Relaxed structures: Ta2Mo2CN3

The amount of W in Ta2Mo2CN3 was varied, by putting it in place of one Mo atom (next to 3 C and 3 N) in cells of 32 and 16 atoms. In each cell the atoms and the lattice relaxed.

Ta2Mo2CN3 (P3m1), relaxed in rVV10 (Quantum ESPRESSO):
{"group": "P3m1", "cell": {"a": 2.937, "c": 11.654}, "sites": [["C", "1a", 0, 0, 0.878], ["Mo", "1b", "1/3", "2/3", 0.4991], ["Mo", "1b", "1/3", "2/3", 0.9976], ["N", "1a", 0, 0, 0.3744], ["N", "1c", "2/3", "1/3", 0.1284], ["N", "1c", "2/3", "1/3", 0.6227], ["Ta", "1b", "1/3", "2/3", 0.2498], ["Ta", "1b", "1/3", "2/3", 0.7501]]}

W substituting for Mo (next to 3 C and 3 N) in Ta2Mo2CN3 (P3m1), 12.5% W, relaxed in r2SCAN (VASP) (doubtful: the cells may differ in a second way, such as a distortion that only some of them made, so their differences needn't come from the stated change):
{"group": "P3m1", "cell": {"a": 5.825, "c": 11.532}, "sites": [["C", "1b", "1/3", "2/3", 0.8759], ["C", "3d", 0.3323, 0.1662, 0.8788], ["Mo", "1a", 0, 0, 0.4998], ["Mo", "3d", 0.0044, 0.5022, 0.9979], ["Mo", "3d", 0.0219, 0.5109, 0.4989], ["N", "1b", "1/3", "2/3", 0.369], ["N", "1c", "2/3", "1/3", 0.1261], ["N", "1c", "2/3", "1/3", 0.6166], ["N", "3d", 0.1656, 0.3311, 0.1287], ["N", "3d", 0.1666, 0.3331, 0.6238], ["N", "3d", 0.334, 0.167, 0.3766], ["Ta", "1a", 0, 0, 0.2515], ["Ta", "1a", 0, 0, 0.7498], ["Ta", "3d", 0.5018, 0.0036, 0.7498], ["Ta", "3d", 0.503, 0.0059, 0.25], ["W", "1a", 0, 0, 0.9978]]}

W substituting for Mo (next to 3 C and 3 N) in Ta2Mo2CN3 (P3m1), 12.5% W, relaxed in PBEsol (VASP):
{"group": "P3m1", "cell": {"a": 5.774, "c": 11.496}, "sites": [["C", "1b", "1/3", "2/3", 0.878], ["C", "3d", 0.3328, 0.1664, 0.8785], ["Mo", "1a", 0, 0, 0.4991], ["Mo", "3d", 0.0005, 0.5003, 0.9986], ["Mo", "3d", 0.0016, 0.5008, 0.4991], ["N", "1b", "1/3", "2/3", 0.375], ["N", "1c", "2/3", "1/3", 0.127], ["N", "1c", "2/3", "1/3", 0.6212], ["N", "3d", 0.1657, 0.3314, 0.1268], ["N", "3d", 0.1667, 0.3335, 0.6219], ["N", "3d", 0.3337, 0.1669, 0.3758], ["Ta", "1a", 0, 0, 0.2509], ["Ta", "1a", 0, 0, 0.7492], ["Ta", "3d", 0.5001, 0.0002, 0.7496], ["Ta", "3d", 0.5004, 0.0008, 0.2502], ["W", "1a", 0, 0, 0.9985]]}

W substituting for Mo (next to 3 C and 3 N) in Ta2Mo2CN3 (P3m1), 25% W, relaxed in r2SCAN (VASP):
16
Lattice="1.453 -2.5166 0 -2.906 0 0 0 0 -23.1276" pbc="T T T"
Mo -1.453 -0.839 -23.104
C 0 0 -21.721
Ta -1.453 -0.839 -20.243
N 0 -1.678 -18.771
Mo -1.453 -0.839 -17.346
N 0 0 -15.904
Ta -1.453 -0.839 -14.474
N 0 -1.678 -13.028
W -1.453 -0.839 -11.537
C 0 0 -10.15
Ta -1.453 -0.839 -8.66
N 0 -1.678 -7.189
Mo -1.453 -0.839 -5.764
N 0 0 -4.322
Ta -1.453 -0.839 -2.886
N 0 -1.678 -1.486

W substituting for Mo (next to 3 C and 3 N) in Ta2Mo2CN3 (P3m1), 25% W, relaxed in PBEsol (VASP):
16
Lattice="1.4429 -2.4992 0 -2.8858 0 0 0 0 -23.0223" pbc="T T T"
Mo -1.443 -0.833 -23.007
C 0 0 -21.627
Ta -1.443 -0.833 -20.147
N 0 -1.666 -18.675
Mo -1.443 -0.833 -17.267
N 0 0 -15.846
Ta -1.443 -0.833 -14.41
N 0 -1.666 -12.964
W -1.443 -0.833 -11.492
C 0 0 -10.104
Ta -1.443 -0.833 -8.615
N 0 -1.666 -7.146
Mo -1.443 -0.833 -5.736
N 0 0 -4.317
Ta -1.443 -0.833 -2.873
N 0 -1.666 -1.463

W substituting for Mo (next to 3 C and 3 N) in Ta2Mo2CN3 (P3m1), 25% W, relaxed in rVV10 (Quantum ESPRESSO):
16
Lattice="1.4668 -2.5406 0 -2.9336 0 0 0 0 -23.3646" pbc="T T T"
Mo -1.467 -0.847 -23.338
C 0 0 -21.945
Ta -1.467 -0.847 -20.453
N 0 -1.694 -18.965
Mo -1.467 -0.847 -17.526
N 0 0 -16.069
Ta -1.467 -0.847 -14.622
N 0 -1.694 -13.163
W -1.467 -0.847 -11.652
C 0 0 -10.251
Ta -1.467 -0.847 -8.749
N 0 -1.694 -7.263
Mo -1.467 -0.847 -5.822
N 0 0 -4.368
Ta -1.467 -0.847 -2.913
N 0 -1.694 -1.498
